Crystal record: Na8SO3 (Pm-3m)

This crystal was derived from Na2O (Fm-3m) by replacing 25% of the O by S in an ordered pattern.

How was it computed?
The geometry is from PBEsol (Quantum ESPRESSO, 40 Ry cutoff) under symmetry constraints. Single-point runs followed with the hybrid HSE06@PBE (GPAW). Values from the machine-learned potential PET-OMAD-S follow a separate relaxation.

Computing times, on virtual CPUs of a shared server
Method | k-points | One run
PBEsol (Quantum ESPRESSO) | 5×5×5 | 1.9 min on 1 CPU
r2SCAN+rVV10 (VASP) | 5×5×5 | not given
HSE06@PBE (GPAW) | 3×3×3 | not given
PET-OMAD-S | n/a | under 1 s on 1 CPU
One run is the wall time to compute the 12-atom cell from scratch, at fixed geometry with those k-points, plus any analysis of its bands, orbitals and charges, which differs between methods.

Where are the atoms?
The crystal is cubic (Pm-3m). Its primitive cell in extended XYZ format, in Å:
12
Lattice="-5.8076 0 0 0 0 5.8076 0 5.8076 0" pbc="T T T"
S 0 0 0
O 0 2.904 2.904
O -2.904 2.904 0
O -2.904 0 2.904
Na -4.284 1.524 1.524
Na -4.284 4.284 4.284
Na -1.524 4.284 1.524
Na -1.524 1.524 4.284
Na -1.524 4.284 4.284
Na -1.524 1.524 1.524
Na -4.284 1.524 4.284
Na -4.284 4.284 1.524

What does the calculation predict?
Property | PBEsol | HSE06@PBE | PET-OMAD-S
Band gap (eV) | 1.80 | 3.25 | n/a
Volume per atom (Å³) | 16.32 | n/a | 16.32
Bulk modulus (GPa) | 41 | n/a | 41
Harmonic-mean electron mass (m_e) | 0.306 | n/a | n/a
Shear modulus (GPa) | 23 | n/a | 24
Debye temperature from elasticity (K) | 422 | n/a | 425

In PBEsol the gap is nearly direct in this ordered cell; the valence edge is mainly O p; the conduction edge is mainly Na s.

What is known of its stability?
At 0 K, PBEsol finds a vibration that is very soft or unstable, though PBEsol in the program VASP finds no imaginary vibration at the zone centre. Its PBEsol energy of mixing from Na2O and Na2S in the Fm-3m structure is +60 meV/atom.